Computed properties of Cr4Sn2CN (P-3m1)

This crystal was derived from Ti4Sn2CN (P-3m1; itself made from Ti2AlC by substitution) by replacing Ti by Cr.

How was it computed?
The geometry is from PBEsol (Quantum ESPRESSO, 60 Ry cutoff) under symmetry constraints. Values from the machine-learned potential PET-OMat-S follow a separate relaxation.

Computing times, on virtual CPUs of a shared server
Method | k-points | One run
PBEsol (Quantum ESPRESSO) | 14×14×3 | 2.4 min on 16 CPUs
PET-OMat-S | n/a | under 1 s on 1 CPU
One run is the wall time to compute the 8-atom cell from scratch, at fixed geometry with those k-points, plus any analysis of its bands, orbitals and charges, which differs between methods.

The formation energy's elemental references include diamond-cubic C. The spins were started parallel, and another order may lie lower.

Where are the atoms?
The crystal is trigonal (P-3m1). Its primitive cell in JSON:
{"lattice_angstrom": [[3.0463, 0.0, 0.0], [-1.5231, 2.6382, 0.0], [0.0, 0.0, 12.3519]], "species": ["C", "N", "Cr", "Cr", "Cr", "Cr", "Sn", "Sn"], "fractional": [[0.0, 0.0, 0.0], [0.0, 0.0, 0.5], [0.3333, 0.6667, 0.0752], [0.6667, 0.3333, 0.5714], [0.6667, 0.3333, 0.9248], [0.3333, 0.6667, 0.4286], [0.3333, 0.6667, 0.7494], [0.6667, 0.3333, 0.2506]]}

What does the calculation predict?
Formation energy (eV/atom): PBEsol gives −0.141, PET-OMat-S gives −0.080
Spin moment per atom (μB): PBEsol gives 0.41
Volume per atom (Å³): PBEsol gives 12.41, PET-OMat-S gives 12.97
Bulk modulus (GPa): PET-OMat-S gives 114

It has no band gap in PBEsol, and the states at the Fermi level are mainly Cr d.

What is known of its stability?
At 0 K, PET-OMat-S finds no imaginary vibration in a supercell of 32 atoms.